Relaxed structures: Ir2CoGa4

One point defect at a time was put into Ir2CoGa4: Ir-on-Co antisite; Ir-on-Ga antisite (11-fold site); Co-on-Ga antisite (13-fold site). The perfect cell has 28 atoms. Its lattice was held, and the atoms relaxed.

A neutral Ir-on-Co antisite in Ir2CoGa4 (R-3m), 28-atom cell, relaxed in r2SCAN:
{"group": "R-3m", "cell": {"a": 8.371, "c": 20.086}, "sites": [["Co", "9e", 0, 0.5, 0], ["Ga", "6c", 0, 0, 0.1308], ["Ga", "6c", 0, 0, 0.3828], ["Ga", "18h", 0.0026, 0.5013, 0.1287], ["Ga", "18h", 0.0032, 0.5016, 0.3828], ["Ir", "3a", 0, 0, 0], ["Ir", "6c", 0, 0, 0.2552], ["Ir", "18h", 0.0013, 0.5006, 0.2543]]}

A neutral Ir-on-Co antisite in Ir2CoGa4 (R-3m), 28-atom cell, relaxed in PBEsol:
{"group": "R-3m", "cell": {"a": 8.35, "c": 20.046}, "sites": [["Co", "9e", 0, 0.5, 0], ["Ga", "6c", 0, 0, 0.1308], ["Ga", "6c", 0, 0, 0.3826], ["Ga", "18h", 0.0025, 0.5013, 0.1287], ["Ga", "18h", 0.0034, 0.5017, 0.3828], ["Ir", "3a", 0, 0, 0], ["Ir", "6c", 0, 0, 0.2552], ["Ir", "18h", 0.0009, 0.5005, 0.2543]]}

A neutral Ir-on-Ga antisite (11-fold site) in Ir2CoGa4 (R-3m), 28-atom cell, relaxed in r2SCAN:
{"group": "R3m", "cell": {"a": 8.371, "c": 20.086}, "sites": [["Co", "3a", 0, 0, 0.5025], ["Co", "9b", 0.1712, 0.3425, 0.8318], ["Ga", "3a", 0, 0, 0.1172], ["Ga", "3a", 0, 0, 0.6296], ["Ga", "3a", 0, 0, 0.8815], ["Ga", "9b", 0.0007, 0.5003, 0.882], ["Ga", "9b", 0.0024, 0.5012, 0.629], ["Ga", "9b", 0.1667, 0.3333, 0.7046], ["Ga", "9b", 0.1668, 0.3336, 0.4512], ["Ir", "3a", 0, 0, 0.2464], ["Ir", "3a", 0, 0, 0.3716], ["Ir", "3a", 0, 0, 0.7546], ["Ir", "9b", 0.1669, 0.3338, 0.5786], ["Ir", "9b", 0.168, 0.336, 0.0884]]}

A neutral Ir-on-Ga antisite (11-fold site) in Ir2CoGa4 (R-3m), 28-atom cell, relaxed in PBEsol:
{"group": "R3m", "cell": {"a": 8.35, "c": 20.046}, "sites": [["Co", "3a", 0, 0, 0.5021], ["Co", "9b", 0.1709, 0.3418, 0.8318], ["Ga", "3a", 0, 0, 0.1168], ["Ga", "3a", 0, 0, 0.6295], ["Ga", "3a", 0, 0, 0.8815], ["Ga", "9b", 0.0002, 0.5001, 0.8819], ["Ga", "9b", 0.0003, 0.5002, 0.629], ["Ga", "9b", 0.0004, 0.5002, 0.3714], ["Ga", "9b", 0.1667, 0.3334, 0.4514], ["Ir", "3a", 0, 0, 0.2457], ["Ir", "3a", 0, 0, 0.3715], ["Ir", "3a", 0, 0, 0.7546], ["Ir", "9b", 0.167, 0.334, 0.5789], ["Ir", "9b", 0.168, 0.336, 0.0884]]}

A neutral Co-on-Ga antisite (13-fold site) in Ir2CoGa4 (R-3m), 28-atom cell, spin-polarized, relaxed in r2SCAN:
{"group": "R3m", "cell": {"a": 8.371, "c": 20.086}, "sites": [["Co", "3a", 0, 0, 0.1208], ["Co", "3a", 0, 0, 0.4985], ["Co", "9b", 0.1672, 0.3345, 0.8335], ["Ga", "3a", 0, 0, 0.3715], ["Ga", "3a", 0, 0, 0.629], ["Ga", "3a", 0, 0, 0.8827], ["Ga", "9b", 0.0007, 0.5003, 0.8819], ["Ga", "9b", 0.0017, 0.5008, 0.1166], ["Ga", "9b", 0.1676, 0.3351, 0.9628], ["Ga", "9b", 0.1691, 0.3382, 0.7045], ["Ir", "3a", 0, 0, 0.2463], ["Ir", "3a", 0, 0, 0.7542], ["Ir", "9b", 0.0002, 0.5001, 0.2453], ["Ir", "9b", 0.0042, 0.5021, 0.7545]]}

A neutral Co-on-Ga antisite (13-fold site) in Ir2CoGa4 (R-3m), 28-atom cell, spin-polarized, relaxed in PBEsol:
{"group": "R3m", "cell": {"a": 8.35, "c": 20.046}, "sites": [["Co", "3a", 0, 0, 0.1186], ["Co", "3a", 0, 0, 0.4976], ["Co", "9b", 0.1669, 0.3338, 0.8337], ["Ga", "3a", 0, 0, 0.3702], ["Ga", "3a", 0, 0, 0.629], ["Ga", "3a", 0, 0, 0.8822], ["Ga", "9b", 0.0008, 0.5004, 0.8815], ["Ga", "9b", 0.0008, 0.5004, 0.1174], ["Ga", "9b", 0.1685, 0.337, 0.9622], ["Ga", "9b", 0.17, 0.3401, 0.7057], ["Ir", "3a", 0, 0, 0.2434], ["Ir", "3a", 0, 0, 0.7548], ["Ir", "9b", 0.0042, 0.5021, 0.7552], ["Ir", "9b", 0.1667, 0.3334, 0.5788]]}
